Relaxed structures: BaYCuTe3

In BaYCuTe3, every Y atom was replaced by Lu or Bi. Each began in the structure of BaYCuTe3, and the atoms and the lattice relaxed within its symmetry.

BaYCuTe3 (Cmcm), relaxed in r2SCAN (VASP):
{"group": "Cmcm", "cell": {"a": 4.437, "b": 14.929, "c": 11.43}, "sites": [["Ba", "4c", 0, 0.2504, 0.75], ["Cu", "4c", 0, 0.4672, 0.25], ["Te", "4c", 0, 0.0694, 0.25], ["Te", "8f", 0, 0.3639, 0.0621], ["Y", "4a", 0, 0, 0]]}

BaYCuTe3 (Cmcm), relaxed in PBEsol (GPAW):
{"group": "Cmcm", "cell": {"a": 4.366, "b": 14.646, "c": 11.234}, "sites": [["Ba", "4c", 0, 0.2501, 0.75], ["Cu", "4c", 0, 0.4673, 0.25], ["Te", "4c", 0, 0.0701, 0.25], ["Te", "8f", 0, 0.3618, 0.0605], ["Y", "4a", 0, 0, 0]]}

BaYCuTe3 (Cmcm), relaxed in WC (Quantum ESPRESSO):
{"group": "Cmcm", "cell": {"a": 4.373, "b": 14.63, "c": 11.258}, "sites": [["Ba", "4c", 0, 0.2499, 0.75], ["Cu", "4c", 0, 0.467, 0.25], ["Te", "4c", 0, 0.0706, 0.25], ["Te", "8f", 0, 0.361, 0.06], ["Y", "4a", 0, 0, 0]]}

BaYCuTe3 (Cmcm), relaxed in vdW-DF3-opt1 (Quantum ESPRESSO):
{"group": "Cmcm", "cell": {"a": 4.385, "b": 14.663, "c": 11.279}, "sites": [["Ba", "4c", 0, 0.2496, 0.75], ["Cu", "4c", 0, 0.4665, 0.25], ["Te", "4c", 0, 0.0706, 0.25], ["Te", "8f", 0, 0.361, 0.0592], ["Y", "4a", 0, 0, 0]]}

BaLuCuTe3 (Cmcm), relaxed in PBEsol (GPAW):
{"group": "Cmcm", "cell": {"a": 4.332, "b": 14.609, "c": 11.095}, "sites": [["Ba", "4c", 0, 0.2488, 0.75], ["Cu", "4c", 0, 0.4666, 0.25], ["Lu", "4a", 0, 0, 0], ["Te", "4c", 0, 0.0696, 0.25], ["Te", "8f", 0, 0.3635, 0.0565]]}

BaBiCuTe3 (Cmcm), relaxed in r2SCAN (VASP):
{"group": "Cmcm", "cell": {"a": 4.523, "b": 14.721, "c": 11.658}, "sites": [["Ba", "4c", 0, 0.2508, 0.75], ["Bi", "4a", 0, 0, 0], ["Cu", "4c", 0, 0.4623, 0.25], ["Te", "4c", 0, 0.0674, 0.25], ["Te", "8f", 0, 0.36, 0.0598]]}

BaBiCuTe3 (Cmcm), relaxed in PBEsol (GPAW):
{"group": "Cmcm", "cell": {"a": 4.466, "b": 14.327, "c": 11.518}, "sites": [["Ba", "4c", 0, 0.25, 0.75], ["Bi", "4a", 0, 0, 0], ["Cu", "4c", 0, 0.4612, 0.25], ["Te", "4c", 0, 0.0668, 0.25], ["Te", "8f", 0, 0.3564, 0.0575]]}

BaBiCuTe3 (Cmcm), relaxed in WC (Quantum ESPRESSO):
{"group": "Cmcm", "cell": {"a": 4.475, "b": 14.285, "c": 11.539}, "sites": [["Ba", "4c", 0, 0.2494, 0.75], ["Bi", "4a", 0, 0, 0], ["Cu", "4c", 0, 0.4609, 0.25], ["Te", "4c", 0, 0.0673, 0.25], ["Te", "8f", 0, 0.3553, 0.057]]}

BaBiCuTe3 (Cmcm), relaxed in vdW-DF3-opt1 (Quantum ESPRESSO):
{"group": "Cmcm", "cell": {"a": 4.493, "b": 14.323, "c": 11.57}, "sites": [["Ba", "4c", 0, 0.2489, 0.75], ["Bi", "4a", 0, 0, 0], ["Cu", "4c", 0, 0.4606, 0.25], ["Te", "4c", 0, 0.0678, 0.25], ["Te", "8f", 0, 0.3552, 0.0566]]}

BaBiCuTe3 (Cmcm), held on the lattice of BaYCuTe3, relaxed in r2SCAN (VASP):
{"group": "Cmcm", "cell": {"a": 4.438, "b": 14.928, "c": 11.429}, "sites": [["Ba", "4c", 0, 0.2518, 0.75], ["Bi", "4a", 0, 0, 0], ["Cu", "4c", 0, 0.4627, 0.25], ["Te", "4c", 0, 0.0685, 0.25], ["Te", "8f", 0, 0.3597, 0.0584]]}

BaBiCuTe3 (Cmcm), held on the lattice of BaYCuTe3, relaxed in PBEsol (GPAW):
{"group": "Cmcm", "cell": {"a": 4.366, "b": 14.646, "c": 11.234}, "sites": [["Ba", "4c", 0, 0.2509, 0.75], ["Bi", "4a", 0, 0, 0], ["Cu", "4c", 0, 0.4624, 0.25], ["Te", "4c", 0, 0.069, 0.25], ["Te", "8f", 0, 0.3568, 0.0559]]}
